Relaxed structures: TaNbMoSi6

One point defect at a time was put into TaNbMoSi6: Si vacancy (next to 1 Mo, 1 Nb, 9 Si and 3 Ta); Nb-on-Si antisite (next to 1 Mo, 3 Nb, 9 Si and 1 Ta); Nb vacancy. The perfect cell has 36 atoms. Its lattice was held, and the atoms relaxed.

A neutral Si vacancy (next to 1 Mo, 1 Nb, 9 Si and 3 Ta) in TaNbMoSi6 (P2), 36-atom cell, relaxed in PBE:
35
Lattice="-2.368 6.5674 4.1443 -2.368 -6.5674 4.1443 9.47 0 -0.0012" pbc="T T T"
Mo 7.115 -0.005 0.015
Si 0.021 -0.01 1.331
Si 4.722 -0.029 1.313
Ta -1.182 -2.2 2.07
Ta 3.547 -2.216 2.103
Nb 1.202 2.185 2.062
Nb 5.928 2.209 2.072
Si 2.369 0.007 2.815
Si 7.109 0.006 2.816
Si 3.493 -4.463 3.457
Si -1.24 -4.375 3.518
Si 1.215 -2.171 3.479
Si 5.98 -2.162 3.488
Si -1.174 2.185 3.494
Si 3.489 2.203 3.508
Si 5.971 4.394 3.512
Mo 0.002 -0.013 4.141
Mo 4.739 -0.006 4.144
Mo -0.026 -6.49 4.167
Si 1.226 2.233 4.737
Si -1.103 4.393 4.728
Si 3.427 4.397 4.733
Si 1.249 -4.399 4.781
Si 5.967 -4.404 4.783
Si 3.488 -2.168 4.774
Si 5.981 2.166 4.787
Si -1.224 -2.153 4.906
Si -2.361 -0.007 5.541
Si 2.33 0.041 5.494
Ta 1.206 -2.205 6.192
Ta 5.874 -2.207 6.185
Nb -1.178 2.204 6.217
Nb 3.558 2.215 6.215
Si -0.092 -0.125 7.004
Si 4.727 0.006 6.955

A neutral Nb-on-Si antisite (next to 1 Mo, 3 Nb, 9 Si and 1 Ta) in TaNbMoSi6 (P2), 36-atom cell, relaxed in PBE:
36
Lattice="-2.368 6.5674 4.1443 -2.368 -6.5674 4.1443 9.47 0 -0.0012" pbc="T T T"
Si 4.729 -0.017 1.312
Si -0.029 0.012 1.385
Ta 3.561 -2.199 2.077
Ta 8.278 -2.211 2.07
Nb 1.222 2.184 2.057
Nb 5.891 2.172 2.053
Si 2.386 -0.019 2.823
Si 7.046 -0.038 2.771
Si -1.243 -4.386 3.503
Si 3.517 -4.406 3.491
Si 1.259 -2.186 3.497
Si 5.957 -2.17 3.492
Nb -1.128 2.182 3.452
Si 3.502 2.167 3.505
Si 1.165 4.394 3.488
Si 5.988 4.376 3.497
Mo 0.002 -6.542 4.128
Mo 0.045 -0.128 4.166
Mo 4.724 0.002 4.161
Si 1.227 -4.396 4.791
Si 5.938 -4.371 4.835
Si -1.241 -2.183 4.793
Si 3.517 -2.177 4.8
Si 1.222 2.144 4.789
Si 5.926 2.177 4.792
Si 3.499 4.388 4.778
Si -1.219 4.454 4.827
Si -2.335 0.063 5.429
Si 2.377 -0.017 5.487
Ta 1.192 -2.207 6.229
Ta 5.919 -2.072 6.179
Nb -1.174 2.235 6.237
Nb 3.538 2.205 6.219
Si -0.014 -0.017 6.947
Si 4.712 0.035 6.992
Mo 2.358 -0.014 8.265

A neutral Nb vacancy in TaNbMoSi6 (P2), 36-atom cell, relaxed in PBE:
{"group": "C2", "cell": {"a": 9.546, "b": 13.135, "c": 9.47, "beta": 119.75}, "sites": [["Mo", "4c", 0.2461, 0.7487, 0.9963], ["Mo", "4c", 0.2478, 0.7519, 0.497], ["Nb", "2a", 0, 0.0822, 0], ["Nb", "2a", 0, 0.5828, 0], ["Nb", "2b", 0, 0.0818, 0.5], ["Si", "4c", 0.0751, 0.7444, 0.655], ["Si", "4c", 0.0888, 0.2501, 0.169], ["Si", "4c", 0.0892, 0.7501, 0.1709], ["Si", "4c", 0.0916, 0.2501, 0.6705], ["Si", "4c", 0.1555, 0.4219, 0.576], ["Si", "4c", 0.1688, 0.5838, 0.8202], ["Si", "4c", 0.1714, 0.9142, 0.0889], ["Si", "4c", 0.1714, 0.5842, 0.3328], ["Si", "4c", 0.1718, 0.9142, 0.5922], ["Si", "4c", 0.1718, 0.0851, 0.8316], ["Si", "4c", 0.1746, 0.4156, 0.091], ["Si", "4c", 0.1801, 0.0869, 0.3349], ["Ta", "4c", 0.0004, 0.4156, 0.2487], ["Ta", "4c", 0.0045, 0.9186, 0.2532]]}
